Relaxed structures: NbWMo2Se8

The amount of Al in NbWMo2Se8 was varied, by putting it in place of one Mo atom (site 2 of 2) in cells of 36 and 24 atoms. In each cell the atoms and the lattice relaxed.

Al substituting for Mo (site 2 of 2) in NbWMo2Se8 (P3m1), 16.7% Al, relaxed in PBE+D3(BJ) (VASP):
{"group": "P31m", "cell": {"a": 5.772, "c": 25.269}, "sites": [["Al", "1a", 0, 0, 0.6245], ["Mo", "2b", "1/3", "2/3", 0.6242], ["Mo", "3c", 0, 0.3336, 0.3751], ["Nb", "1a", 0, 0, 0.1256], ["Nb", "2b", "1/3", "2/3", 0.1256], ["Se", "1a", 0, 0, 0.3097], ["Se", "1a", 0, 0, 0.4406], ["Se", "1a", 0, 0, 0.8091], ["Se", "1a", 0, 0, 0.9409], ["Se", "2b", "1/3", "2/3", 0.3097], ["Se", "2b", "1/3", "2/3", 0.4407], ["Se", "2b", "1/3", "2/3", 0.809], ["Se", "2b", "1/3", "2/3", 0.9409], ["Se", "3c", 0, 0.3333, 0.1934], ["Se", "3c", 0, 0.3333, 0.0577], ["Se", "3c", 0, 0.3408, 0.5582], ["Se", "3c", 0, 0.3411, 0.6904], ["W", "3c", 0, 0.3335, 0.875]]}

Al substituting for Mo (site 2 of 2) in NbWMo2Se8 (P3m1), 25% Al, relaxed in PBE+D3(BJ) (VASP):
24
Lattice="3.3303 0 0 -1.6652 2.8841 0 0 0 50.6736" pbc="T T T"
Se 1.72 1.006 1.461
Nb 0.055 1.968 3.178
Se 1.72 1.006 4.892
Se 0.055 1.968 7.823
Mo 1.72 1.006 9.475
Se 0.055 1.968 11.132
Se 0.055 0.045 14.241
Al 0.055 1.968 15.852
Se 1.72 1.006 17.46
Se 0.055 1.968 20.542
W 1.72 1.006 22.211
Se 0.055 1.968 23.875
Se 1.72 1.006 26.826
Nb 0.055 1.968 28.542
Se 1.72 1.006 30.258
Se 0.055 1.968 33.202
Mo 1.72 1.006 34.858
Se 0.055 1.968 36.515
Se 1.72 1.006 39.524
Mo 0.055 1.968 41.181
Se 1.72 1.006 42.838
Se 0.055 1.968 45.851
W 1.72 1.006 47.519
Se 0.055 1.968 49.186
